TiWAs2P2 (Cm)

This crystal was modelled from HfWAs2P2 (Cm; itself made from NbAs2 by substitution) by replacing Hf by Ti.

How was it computed?
The geometry is from PBE (VASP, 450 eV cutoff) under symmetry constraints. Values from the machine-learned potential PET-OMAD-S follow a separate relaxation.

Computing times, on virtual CPUs of a shared server
Method | k-points | One run
PBE (VASP) | 12×12×6 | 5.8 min on 2 CPUs
PET-OMAD-S | n/a | under 1 s on 1 CPU
One run is the wall time to compute the 6-atom cell from scratch, at fixed geometry with those k-points, plus any analysis of its bands, orbitals and charges, which differs between methods.

The formation energy's elemental references include orthorhombic P.

What does the calculation predict?
Formation energy (eV/atom): PBE gives −0.478, PET-OMAD-S gives −0.556
Volume per atom (Å³): PBE gives 16.43, PET-OMAD-S gives 15.87
Bulk modulus (GPa): PET-OMAD-S gives 136

It has no band gap in PBE.

What is known of its stability?
At 0 K, PET-OMAD-S finds no imaginary vibration in a supercell of 48 atoms.

Where are the atoms?
The crystal is monoclinic (Cm). Its primitive cell in POSCAR format:
TiWAs2P2
1.0
4.4968 -1.6368 0.0276
4.4968 1.6368 0.0276
-3.6619 0 6.6754
P As Ti W
2 2 1 1
Direct
0.596 0.596 0.9
0.3979 0.3979 0.0925
0.8579 0.8579 0.4724
0.1471 0.1471 0.5332
0.1527 0.1527 0.1884
0.8484 0.8484 0.8136